Computed properties of Ba2SrIn2O6 (C2/m)

This crystal was built from Ba2SrB2O6 (C2/m; itself a constructed crystal) by replacing B by In.

We optimised the atoms and lattice with plane-wave r2SCAN in our DFT code, keeping the symmetry. We then ran the hybrid HSE06 (VASP) on the result. For comparison we relaxed it with PBEsol (our DFT code).

Computing times, on virtual CPUs of a shared AMD EPYC server
Method | k-points | One run
r2SCAN (our DFT code) | 7×7×5 | 2.1 min on 1 CPU
PBEsol (our DFT code) | 7×7×5 | 70 s on 1 CPU
r2SCAN (our DFT code, second run) | 7×7×5 | 94 s on 1 CPU
TASK (VASP) | 7×7×5 | not given
r2SCANh (VASP) | 4×4×3 | not given
HSE06 (VASP) | 4×4×3 | not given
HSE06+BSE (VASP) | 5×5×4 | not given
One run is the wall time to compute the 11-atom cell from scratch, at fixed geometry with those k-points, plus any analysis of its bands, orbitals and charges, which differs between methods. The time of a method with +BSE in its name includes its semilocal bands and screening, but not the run whose gap it borrows.

A machine-learned potential finds that this structure, once disturbed, distorts and gains at least 145 meV per atom.

data_Ba2SrIn2O6
_symmetry_space_group_name_H-M 'C2/m'
_symmetry_Int_Tables_number 12
_cell_length_a 10.835
_cell_length_b 6.455
_cell_length_c 6.659
_cell_angle_alpha 90
_cell_angle_beta 115.95
_cell_angle_gamma 90
loop_
_atom_site_label
_atom_site_fract_x
_atom_site_fract_y
_atom_site_fract_z
In1 0.4366 0 0.2412
O1 0.2378 0 0.0613
O2 0.0691 0.2601 0.3204
Sr1 0 0 0
Ba1 0.2079 0 0.6447

Ba has 5 O at 2.63 to 2.79 Å; Sr has 6 O at 2.43 to 2.56 Å; In has 3 O at 1.95 to 2.02 Å.

Property | Method and value
Band gap (eV) | r2SCAN gives 2.14, HSE06 gives 3.09, PBEsol gives 1.62
Formation energy (eV/atom) | r2SCAN gives −2.206, PBEsol gives −2.045
Volume per atom (Å³) | r2SCAN gives 19.04, PBEsol gives 18.64
Harmonic-mean electron mass (m_e) | r2SCAN gives 0.476, PBEsol gives 0.440
Highest TO phonon at Γ (cm⁻¹) | r2SCAN gives 668, PBEsol gives 653

In r2SCAN the gap is nearly direct; the valence edge is mainly O p. Excitons were added by the Bethe-Salpeter equation (HSE06+BSE, in VASP), on r2SCAN bands moved rigidly to the gap of HSE06. In tests, such excitons' binding energies lay 10 to 90% above those of published calculations. The ions are held still. In a polar crystal their screening weakens the real binding, at times severalfold if it is well under 1 eV. HSE06's gap is often 1 to 3 eV too narrow in a wide-gap crystal, and about 1 eV in a thin film, which puts the excitons too low by as much, and an index up to 15% too high. In HSE06+BSE, the lowest direct exciton's binding energy is 0.61 eV and the lowest bright exciton's energy is 2.50 eV. The binding energy counts from the smallest direct gap, and that exciton is bright.

A sample of this composition has been made, with a cell that fits I4/mmm (Lalla et al., 1990).

At 0 K, r2SCAN finds it unstable, with imaginary vibration at the zone centre (down to 91i cm⁻¹).